Relaxed structures: GaB2N2P

In GaB2N2P, every P atom was replaced by As or Sb. Each began in the structure of GaB2N2P, and the atoms and the lattice relaxed within its symmetry.

GaB2N2As (P3m1), unstable to distortion according to a learned potential, relaxed in LDA (VASP):
{"group": "P3m1", "cell": {"a": 3.057, "c": 7.509}, "sites": [["As", "1b", "1/3", "2/3", 0.6117], ["B", "1a", 0, 0, 0.9979], ["B", "1c", "2/3", "1/3", 0.7235], ["Ga", "1b", "1/3", "2/3", 0.2935], ["N", "1a", 0, 0, 0.1956], ["N", "1c", "2/3", "1/3", 0.9278]]}

GaB2N2Sb (P3m1), unstable to distortion according to a learned potential, relaxed in LDA (VASP):
{"group": "P3m1", "cell": {"a": 3.168, "c": 7.915}, "sites": [["B", "1a", 0, 0, 0.0017], ["B", "1c", "2/3", "1/3", 0.746], ["Ga", "1b", "1/3", "2/3", 0.2751], ["N", "1a", 0, 0, 0.1882], ["N", "1c", "2/3", "1/3", 0.9351], ["Sb", "1b", "1/3", "2/3", 0.604]]}

GaB2N2As (P3m1), held on the lattice of GaB2N2P, relaxed in LDA (VASP):
{"group": "P3m1", "cell": {"a": 2.983, "c": 7.389}, "sites": [["As", "1b", "1/3", "2/3", 0.6095], ["B", "1a", 0, 0, 0.9965], ["B", "1c", "2/3", "1/3", 0.7242], ["Ga", "1b", "1/3", "2/3", 0.295], ["N", "1a", 0, 0, 0.1957], ["N", "1c", "2/3", "1/3", 0.929]]}
